Relaxed structures: In5Al3P7As

One point defect at a time was put into In5Al3P7As: As-on-P antisite (site 2 of 7); In vacancy (site 2 of 5). The perfect cell has 64 atoms. Its lattice was held, and the atoms relaxed.

In5Al3P7As (R3m), relaxed in r2SCAN:
{"group": "R3m", "cell": {"a": 4.076, "c": 80.164}, "sites": [["Al", "3a", 0, 0, 0.1255], ["Al", "3a", 0, 0, 0.3772], ["Al", "3a", 0, 0, 0.4973], ["As", "3a", 0, 0, 0.2806], ["In", "3a", 0, 0, 0.0032], ["In", "3a", 0, 0, 0.2479], ["In", "3a", 0, 0, 0.6268], ["In", "3a", 0, 0, 0.7514], ["In", "3a", 0, 0, 0.8714], ["P", "3a", 0, 0, 0.0353], ["P", "3a", 0, 0, 0.1551], ["P", "3a", 0, 0, 0.4067], ["P", "3a", 0, 0, 0.5267], ["P", "3a", 0, 0, 0.6585], ["P", "3a", 0, 0, 0.7834], ["P", "3a", 0, 0, 0.9032]]}

In5Al3P7As (R3m), relaxed in PBEsol:
{"group": "R3m", "cell": {"a": 4.063, "c": 79.809}, "sites": [["Al", "3a", 0, 0, 0.5028], ["Al", "3a", 0, 0, 0.6228], ["Al", "3a", 0, 0, 0.8746], ["As", "3a", 0, 0, 0.7194], ["In", "3a", 0, 0, 0.1286], ["In", "3a", 0, 0, 0.2486], ["In", "3a", 0, 0, 0.3732], ["In", "3a", 0, 0, 0.7522], ["In", "3a", 0, 0, 0.9968], ["P", "3a", 0, 0, 0.0968], ["P", "3a", 0, 0, 0.2166], ["P", "3a", 0, 0, 0.3415], ["P", "3a", 0, 0, 0.4733], ["P", "3a", 0, 0, 0.5933], ["P", "3a", 0, 0, 0.8448], ["P", "3a", 0, 0, 0.9647]]}

In5Al3P7As (R3m), relaxed in r2SCAN+D3(BJ)-ATM:
{"group": "R3m", "cell": {"a": 4.061, "c": 79.891}, "sites": [["Al", "3a", 0, 0, 0.5028], ["Al", "3a", 0, 0, 0.6228], ["Al", "3a", 0, 0, 0.8745], ["As", "3a", 0, 0, 0.7194], ["In", "3a", 0, 0, 0.1286], ["In", "3a", 0, 0, 0.2486], ["In", "3a", 0, 0, 0.3732], ["In", "3a", 0, 0, 0.7521], ["In", "3a", 0, 0, 0.9967], ["P", "3a", 0, 0, 0.0969], ["P", "3a", 0, 0, 0.2166], ["P", "3a", 0, 0, 0.3415], ["P", "3a", 0, 0, 0.4733], ["P", "3a", 0, 0, 0.5933], ["P", "3a", 0, 0, 0.8449], ["P", "3a", 0, 0, 0.9647]]}

A neutral As-on-P antisite (site 2 of 7) in In5Al3P7As (R3m), 64-atom cell, relaxed in r2SCAN:
{"group": "R3m", "cell": {"a": 8.152, "c": 80.164}, "sites": [["Al", "3a", 0, 0, 0.1259], ["Al", "3a", 0, 0, 0.3764], ["Al", "3a", 0, 0, 0.4973], ["Al", "9b", 0.0002, 0.5001, 0.4974], ["Al", "9b", 0.1668, 0.3336, 0.4589], ["Al", "9b", 0.1668, 0.3337, 0.7105], ["As", "3a", 0, 0, 0.2805], ["As", "3a", 0, 0, 0.4066], ["As", "9b", 0.1669, 0.3338, 0.6138], ["In", "3a", 0, 0, 0.0032], ["In", "3a", 0, 0, 0.2479], ["In", "3a", 0, 0, 0.6265], ["In", "3a", 0, 0, 0.7515], ["In", "3a", 0, 0, 0.8715], ["In", "9b", 0, 0.5, 0.6267], ["In", "9b", 0.0059, 0.5029, 0.7518], ["In", "9b", 0.1667, 0.3334, 0.2048], ["In", "9b", 0.1667, 0.3334, 0.5812], ["In", "9b", 0.1671, 0.3343, 0.3363], ["P", "3a", 0, 0, 0.0352], ["P", "3a", 0, 0, 0.1554], ["P", "3a", 0, 0, 0.5267], ["P", "3a", 0, 0, 0.6581], ["P", "3a", 0, 0, 0.7835], ["P", "3a", 0, 0, 0.9032], ["P", "9b", 0, 0.5, 0.9032], ["P", "9b", 0.0001, 0.5, 0.6584], ["P", "9b", 0.0002, 0.5001, 0.5268], ["P", "9b", 0.0004, 0.5002, 0.4066], ["P", "9b", 0.0011, 0.5005, 0.7837], ["P", "9b", 0.1667, 0.3335, 0.4886], ["P", "9b", 0.1672, 0.3345, 0.3683]]}

A neutral As-on-P antisite (site 2 of 7) in In5Al3P7As (R3m), 64-atom cell, relaxed in PBEsol:
{"group": "R3m", "cell": {"a": 8.125, "c": 79.809}, "sites": [["Al", "3a", 0, 0, 0.0027], ["Al", "3a", 0, 0, 0.1237], ["Al", "3a", 0, 0, 0.3742], ["Al", "9b", 0.0002, 0.5001, 0.3745], ["Al", "9b", 0.0004, 0.5002, 0.1229], ["Al", "9b", 0.1668, 0.3336, 0.336], ["As", "3a", 0, 0, 0.0934], ["As", "3a", 0, 0, 0.2195], ["As", "9b", 0.0006, 0.5003, 0.2195], ["In", "3a", 0, 0, 0.2522], ["In", "3a", 0, 0, 0.4968], ["In", "3a", 0, 0, 0.6285], ["In", "3a", 0, 0, 0.7485], ["In", "3a", 0, 0, 0.8735], ["In", "9b", 0, 0.5, 0.6286], ["In", "9b", 0.0001, 0.5, 0.2522], ["In", "9b", 0.0011, 0.5005, 0.497], ["In", "9b", 0.1667, 0.3334, 0.2066], ["In", "9b", 0.1697, 0.3394, 0.0816], ["P", "3a", 0, 0, 0.3445], ["P", "3a", 0, 0, 0.4648], ["P", "3a", 0, 0, 0.5968], ["P", "3a", 0, 0, 0.7166], ["P", "3a", 0, 0, 0.8418], ["P", "3a", 0, 0, 0.9732], ["P", "9b", 0.0001, 0.5001, 0.3447], ["P", "9b", 0.0013, 0.5006, 0.465], ["P", "9b", 0.1667, 0.3334, 0.9302], ["P", "9b", 0.1667, 0.3334, 0.1749], ["P", "9b", 0.1668, 0.3335, 0.3065], ["P", "9b", 0.1669, 0.3338, 0.4267], ["P", "9b", 0.1672, 0.3344, 0.0497]]}

A neutral As-on-P antisite (site 2 of 7) in In5Al3P7As (R3m), 64-atom cell, relaxed in r2SCAN+D3(BJ)-ATM:
{"group": "R3m", "cell": {"a": 8.122, "c": 79.891}, "sites": [["Al", "3a", 0, 0, 0.5027], ["Al", "3a", 0, 0, 0.6236], ["Al", "3a", 0, 0, 0.8741], ["Al", "9b", 0.0002, 0.5001, 0.8744], ["Al", "9b", 0.0003, 0.5002, 0.6228], ["Al", "9b", 0.1668, 0.3336, 0.836], ["As", "3a", 0, 0, 0.5934], ["As", "3a", 0, 0, 0.7195], ["As", "9b", 0.0005, 0.5002, 0.7195], ["In", "3a", 0, 0, 0.1285], ["In", "3a", 0, 0, 0.2485], ["In", "3a", 0, 0, 0.3735], ["In", "3a", 0, 0, 0.7521], ["In", "3a", 0, 0, 0.9968], ["In", "9b", 0, 0.5, 0.1286], ["In", "9b", 0.0001, 0.5, 0.7522], ["In", "9b", 0.001, 0.5005, 0.997], ["In", "9b", 0.1667, 0.3334, 0.7066], ["In", "9b", 0.1696, 0.3393, 0.5815], ["P", "3a", 0, 0, 0.0969], ["P", "3a", 0, 0, 0.2165], ["P", "3a", 0, 0, 0.3418], ["P", "3a", 0, 0, 0.4733], ["P", "3a", 0, 0, 0.8446], ["P", "3a", 0, 0, 0.9648], ["P", "9b", 0.0001, 0.5001, 0.8448], ["P", "9b", 0.0012, 0.5006, 0.965], ["P", "9b", 0.1667, 0.3334, 0.4302], ["P", "9b", 0.1667, 0.3334, 0.6749], ["P", "9b", 0.1668, 0.3335, 0.8066], ["P", "9b", 0.1669, 0.3338, 0.9267], ["P", "9b", 0.1672, 0.3344, 0.5496]]}

A neutral In vacancy (site 2 of 5) in In5Al3P7As (R3m), 64-atom cell, spin-polarized, relaxed in r2SCAN:
{"group": "R3m", "cell": {"a": 8.152, "c": 80.164}, "sites": [["Al", "3a", 0, 0, 0.1251], ["Al", "3a", 0, 0, 0.3775], ["Al", "3a", 0, 0, 0.4968], ["Al", "9b", 0.0026, 0.5013, 0.3784], ["Al", "9b", 0.0042, 0.5021, 0.1247], ["Al", "9b", 0.1667, 0.3334, 0.8301], ["As", "3a", 0, 0, 0.2806], ["As", "9b", 0.1667, 0.3335, 0.6138], ["In", "3a", 0, 0, 0.0042], ["In", "3a", 0, 0, 0.2477], ["In", "3a", 0, 0, 0.6271], ["In", "3a", 0, 0, 0.871], ["In", "9b", 0, 0.5, 0.2476], ["In", "9b", 0.0002, 0.5001, 0.871], ["In", "9b", 0.0004, 0.5002, 0.6272], ["In", "9b", 0.0061, 0.503, 0.7506], ["In", "9b", 0.1667, 0.3334, 0.3371], ["P", "3a", 0, 0, 0.0362], ["P", "3a", 0, 0, 0.1548], ["P", "3a", 0, 0, 0.4068], ["P", "3a", 0, 0, 0.5263], ["P", "3a", 0, 0, 0.6586], ["P", "3a", 0, 0, 0.7847], ["P", "3a", 0, 0, 0.9029], ["P", "9b", 0.0001, 0.5001, 0.9029], ["P", "9b", 0.0002, 0.5001, 0.5263], ["P", "9b", 0.0006, 0.5003, 0.7829], ["P", "9b", 0.001, 0.5005, 0.6588], ["P", "9b", 0.0258, 0.5129, 0.4077], ["P", "9b", 0.1668, 0.3336, 0.3689], ["P", "9b", 0.1669, 0.3338, 0.488]]}

A neutral In vacancy (site 2 of 5) in In5Al3P7As (R3m), 64-atom cell, spin-polarized, relaxed in PBEsol:
{"group": "R3m", "cell": {"a": 8.125, "c": 79.809}, "sites": [["Al", "3a", 0, 0, 0.5036], ["Al", "3a", 0, 0, 0.6224], ["Al", "3a", 0, 0, 0.8751], ["Al", "9b", 0, 0.5, 0.8756], ["Al", "9b", 0.1668, 0.3336, 0.8368], ["Al", "9b", 0.1684, 0.3368, 0.9546], ["As", "3a", 0, 0, 0.7193], ["As", "9b", 0.0003, 0.5001, 0.7195], ["In", "3a", 0, 0, 0.1291], ["In", "3a", 0, 0, 0.3728], ["In", "3a", 0, 0, 0.7523], ["In", "3a", 0, 0, 0.9953], ["In", "9b", 0.0002, 0.5001, 0.9961], ["In", "9b", 0.1667, 0.3334, 0.4625], ["In", "9b", 0.1667, 0.3334, 0.0858], ["In", "9b", 0.167, 0.334, 0.7059], ["In", "9b", 0.1706, 0.3413, 0.5827], ["P", "3a", 0, 0, 0.0971], ["P", "3a", 0, 0, 0.2166], ["P", "3a", 0, 0, 0.3412], ["P", "3a", 0, 0, 0.4739], ["P", "3a", 0, 0, 0.593], ["P", "3a", 0, 0, 0.8453], ["P", "3a", 0, 0, 0.9634], ["P", "9b", 0.0005, 0.5003, 0.9643], ["P", "9b", 0.0008, 0.5004, 0.8455], ["P", "9b", 0.1667, 0.3335, 0.4305], ["P", "9b", 0.1668, 0.3337, 0.8071], ["P", "9b", 0.1669, 0.3339, 0.5505], ["P", "9b", 0.1674, 0.3349, 0.6743], ["P", "9b", 0.1836, 0.3673, 0.9252]]}

A neutral In vacancy (site 2 of 5) in In5Al3P7As (R3m), 64-atom cell, spin-polarized, relaxed in r2SCAN+D3(BJ)-ATM:
{"group": "R3m", "cell": {"a": 8.122, "c": 79.891}, "sites": [["Al", "3a", 0, 0, 0.5034], ["Al", "3a", 0, 0, 0.6225], ["Al", "3a", 0, 0, 0.875], ["Al", "9b", 0, 0.5, 0.5033], ["Al", "9b", 0.1682, 0.3365, 0.9548], ["Al", "9b", 0.1685, 0.3371, 0.2087], ["As", "3a", 0, 0, 0.7194], ["As", "9b", 0.0002, 0.5001, 0.7195], ["In", "3a", 0, 0, 0.129], ["In", "3a", 0, 0, 0.3729], ["In", "3a", 0, 0, 0.7523], ["In", "3a", 0, 0, 0.9956], ["In", "9b", 0.0001, 0.5001, 0.9962], ["In", "9b", 0.1667, 0.3334, 0.0857], ["In", "9b", 0.1667, 0.3334, 0.4624], ["In", "9b", 0.1669, 0.3339, 0.7061], ["In", "9b", 0.17, 0.34, 0.5827], ["P", "3a", 0, 0, 0.0971], ["P", "3a", 0, 0, 0.2157], ["P", "3a", 0, 0, 0.3414], ["P", "3a", 0, 0, 0.4738], ["P", "3a", 0, 0, 0.5931], ["P", "3a", 0, 0, 0.8452], ["P", "3a", 0, 0, 0.9636], ["P", "9b", 0.0004, 0.5002, 0.9644], ["P", "9b", 0.0007, 0.5004, 0.8454], ["P", "9b", 0.1667, 0.3335, 0.4304], ["P", "9b", 0.1668, 0.3336, 0.8071], ["P", "9b", 0.167, 0.3341, 0.5505], ["P", "9b", 0.1673, 0.3346, 0.6745], ["P", "9b", 0.1812, 0.3624, 0.9255]]}
